Relaxed structures: Sn2GeSi

The amount of Sb in Sn2GeSi was varied, by putting it in place of one Ge atom in cells of 32 and 16 atoms. In each cell the atoms and the lattice relaxed.

Sb substituting for Ge in Sn2GeSi (Pmm2), 12.5% Sb, relaxed in PBEsol (VASP):
{"group": "Fmm2", "cell": {"a": 17.138, "b": 17.284, "c": 12.141}, "sites": [["Ge", "4a", 0, 0, 0.7617], ["Ge", "8b", 0.25, 0.25, 0.2624], ["Ge", "8c", 0, 0.2455, 0.761], ["Ge", "8d", 0.2473, 0, 0.7642], ["Sb", "4a", 0, 0, 0.2618], ["Si", "8c", 0, 0.1229, 0.8657], ["Si", "8c", 0, 0.135, 0.3719], ["Si", "16e", 0.2497, 0.1257, 0.8652], ["Sn", "8d", 0.1239, 0, 0.6327], ["Sn", "8d", 0.1342, 0, 0.1258], ["Sn", "16e", 0.1249, 0.1272, 0.9874], ["Sn", "16e", 0.1255, 0.2498, 0.6348], ["Sn", "16e", 0.1265, 0.1257, 0.4899]]}

Sb substituting for Ge in Sn2GeSi (Pmm2), 25% Sb, relaxed in PBEsol (VASP):
16
Lattice="0 -8.7762 0 -4.3003 -4.3881 -6.0576 4.3003 4.3881 -6.0576" pbc="T T T"
Sn -2.175 -10.97 -8.986
Sn 2.175 -2.194 -8.986
Ge 0 -2.194 -7.469
Sb 0 -6.582 -7.404
Si 0 -4.243 -6.114
Si 0 -0.145 -6.114
Sn -2.171 -8.758 -4.679
Sn -2.171 -4.406 -4.679
Sn 2.171 -4.406 -4.679
Sn 2.171 0.018 -4.679
Sn -2.012 -2.194 -3.001
Sn 2.012 -2.194 -3.001
Ge 0 -6.582 -1.351
Ge 0 -2.194 -1.287
Si 0 -8.753 -0.131
Si 0 -4.412 -0.131
